Relaxed structures: V7W2Mo2

Films of V7W2Mo2 with (001) faces were cut to different thicknesses. Each has the bulk's composition, and bare surfaces. Indices refer to the conventional cell of the ordered crystal (C2/m). The in-plane lattice was held at the bulk's, and all atoms relaxed.

The (001) surface of V7W2Mo2 (C2/m), 5.7 Å film, relaxed in r2SCAN:
11
Lattice="4.2791 0 0 -2.1395 6.3384 0 0 0 18.1567" pbc="T T F"
V 2.14 3.227 6.781
Mo 2.14 0.724 7.143
W 0 4.422 7.605
V 0 1.81 8.086
V 2.14 5.505 8.594
V 2.14 2.953 9.078
V 2.14 0.401 9.563
V 0 4.096 10.071
W 0 1.485 10.551
Mo 2.14 5.182 11.014
V 2.14 2.68 11.375

The (001) surface of V7W2Mo2 (C2/m), 5.7 Å film, relaxed in PBEsol:
11
Lattice="4.2498 0 0 -2.1249 6.2837 0 0 0 18.1567" pbc="T T F"
V 2.125 3.203 6.794
Mo 2.125 0.719 7.152
W 0 4.386 7.609
V 0 1.792 8.088
V 2.125 5.464 8.585
V 2.125 2.928 9.078
V 2.125 0.392 9.572
V 0 4.064 10.069
W 0 1.469 10.548
Mo 2.125 5.136 11.005
V 2.125 2.652 11.363

The (001) surface of V7W2Mo2 (C2/m), 11.4 Å film, relaxed in r2SCAN:
22
Lattice="4.2791 0 0 -2.1395 6.3384 0 0 0 23.8534" pbc="T T F"
V 2.14 3.194 6.803
Mo 2.14 0.69 7.132
W 0 4.411 7.607
V 0 1.815 8.066
V 2.14 5.5 8.508
V 2.14 2.913 9.083
V 2.14 0.364 9.528
V 0 4.084 10.119
W 0 1.435 10.618
Mo 2.14 5.173 11.11
V 2.14 2.588 11.647
V 0 6.271 12.206
Mo 0 3.686 12.743
W 0 1.086 13.236
V 2.14 4.775 13.735
V 2.14 2.156 14.326
V 0 5.947 14.771
V 0 3.36 15.345
V 0 0.706 15.787
W 2.14 4.449 16.246
Mo 2.14 1.83 16.721
V 0 5.666 17.051

The (001) surface of V7W2Mo2 (C2/m), 11.4 Å film, relaxed in PBEsol:
22
Lattice="4.2498 0 0 -2.1249 6.2837 0 0 0 23.8534" pbc="T T F"
V 2.125 3.17 6.821
Mo 2.125 0.69 7.162
W 0 4.372 7.622
V 0 1.802 8.086
V 2.125 5.455 8.525
V 2.125 2.888 9.104
V 2.125 0.358 9.55
V 0 4.05 10.127
W 0 1.424 10.622
Mo 2.125 5.125 11.116
V 2.125 2.562 11.649
V 0 6.221 12.204
Mo 0 3.658 12.737
W 0 1.075 13.232
V 2.125 4.733 13.726
V 2.125 2.141 14.303
V 0 5.895 14.749
V 0 3.327 15.329
V 0 0.697 15.768
W 2.125 4.411 16.231
Mo 2.125 1.809 16.691
V 0 5.612 17.032

The (001) surface of V7W2Mo2 (C2/m), 17.1 Å film, relaxed in r2SCAN:
33
Lattice="4.2791 0 0 -2.1395 6.3384 0 0 0 29.55" pbc="T T F"
V 2.14 3.185 6.788
Mo 2.14 0.681 7.121
W 0 4.401 7.601
V 0 1.803 8.055
V 2.14 5.495 8.5
V 2.14 2.901 9.071
V 2.14 0.354 9.515
V 0 4.074 10.097
W 0 1.425 10.604
Mo 2.14 5.156 11.11
V 2.14 2.566 11.651
V 0 6.269 12.197
Mo 0 3.674 12.733
W 0 1.062 13.241
V 2.14 4.782 13.714
V 2.14 2.141 14.274
V 0 5.906 14.775
V 0 3.333 15.276
V 0 0.692 15.836
W 2.14 4.412 16.309
Mo 2.14 1.8 16.817
V 0 5.544 17.353
V 0 2.908 17.899
Mo 0 0.318 18.44
W 2.14 4.049 18.946
V 2.14 1.4 19.453
V 0 5.12 20.035
V 0 2.573 20.479
V 2.14 6.317 21.05
V 2.14 3.671 21.495
W 2.14 1.073 21.949
Mo 0 4.793 22.429
V 0 2.289 22.762

The (001) surface of V7W2Mo2 (C2/m), 17.1 Å film, relaxed in PBEsol:
33
Lattice="4.2498 0 0 -2.1249 6.2837 0 0 0 29.55" pbc="T T F"
V 2.125 3.17 6.817
Mo 2.125 0.689 7.161
W 0 4.37 7.625
V 0 1.798 8.086
V 2.125 5.458 8.526
V 2.125 2.885 9.105
V 2.125 0.354 9.548
V 0 4.047 10.117
W 0 1.421 10.62
Mo 2.125 5.115 11.127
V 2.125 2.549 11.663
V 0 6.222 12.206
Mo 0 3.651 12.738
W 0 1.056 13.248
V 2.125 4.744 13.724
V 2.125 2.127 14.272
V 0 5.855 14.775
V 0 3.299 15.278
V 0 0.682 15.826
W 2.125 4.37 16.302
Mo 2.125 1.776 16.812
V 0 5.488 17.344
V 0 2.877 17.887
Mo 0 0.312 18.423
W 2.125 4.006 18.93
V 2.125 1.38 19.433
V 0 5.073 20.002
V 0 2.542 20.446
V 2.125 6.252 21.024
V 2.125 3.629 21.465
W 2.125 1.056 21.925
Mo 0 4.738 22.389
V 0 2.257 22.733
